Crystal record: AgCu4Al2 (I4/mmm)

The starting structure is that of Cu (Fm-3m), with 2/7 of the Cu replaced by Al and 1/7 of the Cu replaced by Ag in one ordered arrangement.

r2SCAN: meta-GGA DFT (our DFT code), gave the structure
PBEsol: plane-wave DFT (our DFT code), relaxed for itself
PET-OMat-S: machine-learned potential, relaxed for itself

Computing times, on virtual CPUs of a shared AMD EPYC server
Method | k-points | One run
r2SCAN (our DFT code) | 13×13×13 | 2.1 min on 1 CPU
r2SCAN (VASP) | 13×13×13 | not given
PBEsol (our DFT code) | 13×13×13 | 71 s on 1 CPU
r2SCAN+D3(BJ)-ATM (our DFT code) | 13×13×13 | 78 s on 1 CPU
HSE06 (our DFT code) | 12×12×12 | 89 s on 16 CPUs
HISS (our DFT code) | 12×12×12 | 54 s on 16 CPUs
PET-OMat-S | n/a | under 1 s on 1 CPU
One run is the wall time to compute the 7-atom cell from scratch, at fixed geometry with those k-points, plus any analysis of its bands, orbitals and charges, which differs between methods.

The density of states is a broadened average over interpolated bands, and can be 20% or more from the value at the Fermi level itself.

{"space_group": "I4/mmm (No. 139)", "abc_angstrom": [2.995, 2.995, 20.362], "angles": [90, 90, 90], "sites": [["Al", "4e", 0, 0, 0.1489], ["Cu", "4e", 0, 0, 0.283], ["Cu", "4e", 0, 0, 0.4181], ["Ag", "2a", 0, 0, 0]]}

At 0 K, PBEsol finds no imaginary vibration at the zone centre, though PET-OMat-S finds it unstable, with imaginary vibration in a supercell of 28 atoms (down to 36i cm⁻¹).

Formation energy (eV/atom): r2SCAN gives −0.148, PBEsol gives −0.152, PET-OMat-S gives −0.143
Volume per atom (Å³): r2SCAN gives 13.04, PBEsol gives 12.90, PET-OMat-S gives 13.40
Bulk modulus (GPa): PBEsol gives 141, PET-OMat-S gives 118
Density of states at E_F (states/eV per atom): r2SCAN gives 0.24, PBEsol gives 0.26
Shear modulus (GPa): PBEsol gives 46, PET-OMat-S gives 37
Highest phonon at Γ (cm⁻¹): PBEsol gives 299, PET-OMat-S gives 281

It has no band gap in r2SCAN. It has none in HSE06 or HISS either. The force field EAM has no result, as it relaxes the parent to another structure.